Hexagonal GdMnP from first principles

The starting structure is that of HfRuAs (Ima2), with Hf replaced by Gd, As replaced by P, and Ru replaced by Mn.

Method
VASP relaxed the atoms and the lattice in PBE+U, with PBE PAW potentials (P, Mn_pv, Gd), a 520 eV cutoff, Gaussian smearing of 0.1 eV, U = 6 eV on Gd f and 5×5×5 k-points along the computed cell's own vectors. The spins are collinear and spin–orbit coupling is left out, so no moment has an orbital part. An atom's moment is the part within a sphere round it, so the atoms' moments needn't add up to the cell's. In a test, such moments on V to Ni lay typically 0.2 to 0.4 μB from measured ordered moments. In a test, a search of spin orders like the one below ended with antiparallel spins for three in four known antiferromagnets, and with parallel ones for seven in eight ferromagnets.

Computing times, on virtual CPUs of a shared Intel Xeon server
Method | k-points | Work | Runs | Total CPU time
PBE+U (VASP) | 5×5×5 | 1 cell of 18 atoms, relaxed | 9 | 61 h
A total includes any relaxation, mostly from another method's geometry, and further runs for band edges, spin states, other properties or references, whose cells and meshes can differ.

The PBE+U formation energy is against the pure elements, each relaxed by the same method, and has no fitted corrections. In a test on known compounds, such values lay typically 0.05 eV per atom from measured enthalpies, and over 0.18 in one case of ten. It doesn't show whether the crystal is stable against other compounds.

Structure
The crystal is hexagonal (P-62m). Its 18-atom cell in JSON:
{"lattice_angstrom": [[-3.9299, 5.9991, 3.4636], [3.9299, -5.9991, 3.4636], [3.9299, 5.9991, -3.4636]], "species": ["P", "P", "P", "P", "P", "P", "Mn", "Mn", "Mn", "Mn", "Mn", "Mn", "Gd", "Gd", "Gd", "Gd", "Gd", "Gd"], "fractional": [[0.7467, 0.9967, 0.25], [0.7467, 0.4967, 0.75], [0.4134, 0.7467, 0.6667], [0.08, 0.7467, 0.3333], [0.08, 0.2467, 0.8333], [0.4134, 0.2467, 0.1667], [0.5156, 0.0156, 0.5], [0.5156, 0.5156, 0.0], [0.7467, 0.8622, 0.8845], [0.9777, 0.8622, 0.1155], [0.9777, 0.3622, 0.6155], [0.7467, 0.3622, 0.3845], [0.3384, 0.7926, 0.0459], [0.7467, 0.2926, 0.9541], [0.1549, 0.9049, 0.75], [0.1549, 0.4049, 0.25], [0.7467, 0.7926, 0.4541], [0.3384, 0.2926, 0.5459]]}

Spin moments in μB, in the same order of atoms:
PBE+U: −0.01 −0.01 −0.04 −0.04 −0.04 −0.04 −3.22 −3.22 −3.22 −3.22 −3.22 −3.22 7.01 7.01 7.01 7.01 7.01 7.01

Results
Property | Method and value
Net spin moment of the 18-atom cell | PBE+U gives 24.88 μB
Formation energy | PBE+U gives −0.818 eV/atom
Volume | PBE+U gives 18.15 Å³ per atom

In PBE+U the state given has antiparallel spins that don't cancel, and no gap or one of under 0.1 eV. Its spins started with sizes of 4 μB on Mn and 7 μB on Gd. The crystal was first relaxed from a start with the spin of Gd opposed to those of the 3d metals, and two other patterns of signs were then tried at that geometry. The first state is the one given. The nearest other had parallel spins, with a net moment of 60.20 μB for this cell, and lay 84 meV per atom of Gd or Mn above it. An order that wasn't tried may lie lower. The relaxation kept the symmetry of the atoms and their starting spins. Any distortions of under 0.02 Å were then averaged out. The crystal started in the space group Ima2 and ended in P-62m.